Relaxed structures: TaS2

In a sheet of TaS2, one S atom in 24 was replaced by P or Cl. All runs used one cell of 36 atoms, in which the atoms and the in-plane lattice relaxed.

P substituting for S in a sheet of TaS2, 1 in 24, relaxed in r2SCAN (VASP):
36
Lattice="10.1701 5.8717 0 -10.1701 5.8717 0 0 0 16.0893" pbc="T T F"
P 1.695 0.979 6.447
S -1.699 0.983 6.532
S -3.391 3.915 6.548
S -0.005 3.916 6.532
S 3.395 3.916 6.532
S 6.781 3.915 6.548
S 1.695 6.849 6.548
S -5.081 6.854 6.532
S 0.002 9.781 6.532
S 3.388 9.781 6.532
S -1.695 6.85 6.561
S 5.085 6.85 6.561
Ta 0.066 0.038 8.018
Ta -1.688 2.932 8.047
Ta 1.695 2.859 8.018
Ta 5.078 2.932 8.047
Ta -6.846 5.91 8.018
Ta 1.695 8.815 8.047
Ta -5.1 2.954 8.056
Ta 0.008 5.849 8.056
Ta 3.382 5.849 8.056
Ta -3.414 5.876 8.056
Ta 6.804 5.876 8.056
Ta -1.68 8.826 8.056
S -3.394 1.964 9.555
S -0.003 1.959 9.566
S 3.393 1.959 9.566
S -5.11 4.907 9.551
S -1.703 4.893 9.555
S 1.695 4.865 9.551
S 5.093 4.893 9.555
S 8.5 4.907 9.551
S -3.386 7.836 9.555
S 0.004 7.822 9.555
S 3.386 7.822 9.555
S 1.695 10.761 9.566
